Relaxed structures: BaRuO3

Shear strain was applied to BaRuO3 between [110] and [001]. The strain is the decrease of the right angle between them, in hundredths of a radian. Indices refer to the conventional cell of the ordered crystal (Pm-3m). Only the atoms relaxed in the strained cells.

BaRuO3 (Pm-3m), spin-polarized, relaxed in PBEsol (Quantum ESPRESSO):
{"group": "Pm-3m", "cell": {"a": 3.981}, "sites": [["Ba", "1b", 0.5, 0.5, 0.5], ["O", "3d", 0, 0, 0.5], ["Ru", "1a", 0, 0, 0]]}

BaRuO3 (Pm-3m), +0.75% shear strain between [110] and [001], spin-polarized, relaxed in PBEsol (Quantum ESPRESSO):
{"group": "C2/m", "cell": {"a": 5.63, "b": 5.63, "c": 3.981, "beta": 90.43}, "sites": [["Ba", "2d", 0, 0.5, 0.5], ["O", "2c", 0, 0, 0.5], ["O", "4e", 0.25, 0.25, 0], ["Ru", "2a", 0, 0, 0]]}

BaRuO3 (Pm-3m), +1.5% shear strain between [110] and [001], spin-polarized, relaxed in PBEsol (Quantum ESPRESSO):
{"group": "C2/m", "cell": {"a": 5.63, "b": 5.63, "c": 3.981, "beta": 90.86}, "sites": [["Ba", "2d", 0, 0.5, 0.5], ["O", "2c", 0, 0, 0.5], ["O", "4e", 0.25, 0.25, 0], ["Ru", "2a", 0, 0, 0]]}

BaRuO3 (Pm-3m), +2.25% shear strain between [110] and [001], spin-polarized, relaxed in PBEsol (Quantum ESPRESSO):
{"group": "C2/m", "cell": {"a": 5.63, "b": 5.63, "c": 3.981, "beta": 91.29}, "sites": [["Ba", "2d", 0, 0.5, 0.5], ["O", "2c", 0, 0, 0.5], ["O", "4e", 0.25, 0.25, 0], ["Ru", "2a", 0, 0, 0]]}
